Relaxed structures: Cu2GeSe3

Films of Cu2GeSe3 with (010) faces were cut to different thicknesses. Each has the bulk's composition, and bare surfaces. The in-plane lattice was held at the bulk's, and all atoms relaxed.

The (010) surface of Cu2GeSe3 (Cc), 11.7 Å film, relaxed in PBEsol (GPAW):
24
Lattice="6.8046 0.0009 0 -2.2339 6.3792 0 0 0 22.7704" pbc="T T F"
Se 0.033 2.339 6.242
Se 2.182 5.614 6.371
Cu 6.381 0.222 7.131
Ge 1.865 3.443 7.224
Cu -0.759 3.29 8.271
Cu 3.552 0.155 8.398
Se 3.668 2.516 8.43
Se -0.936 5.668 8.459
Cu 2.292 3.147 10.281
Se 2.422 5.584 10.337
Ge 0.183 0.11 10.399
Se -0.005 2.495 10.426
Se 3.398 2.496 12.345
Ge 3.585 0.11 12.371
Se -0.98 5.584 12.434
Cu 5.695 3.148 12.489
Se 0.266 2.516 14.341
Se 2.466 5.669 14.312
Cu 0.15 0.155 14.372
Cu 2.644 3.29 14.5
Ge 5.267 3.444 15.547
Cu 2.979 0.222 15.64
Se -1.22 5.613 16.4
Se 3.435 2.339 16.529
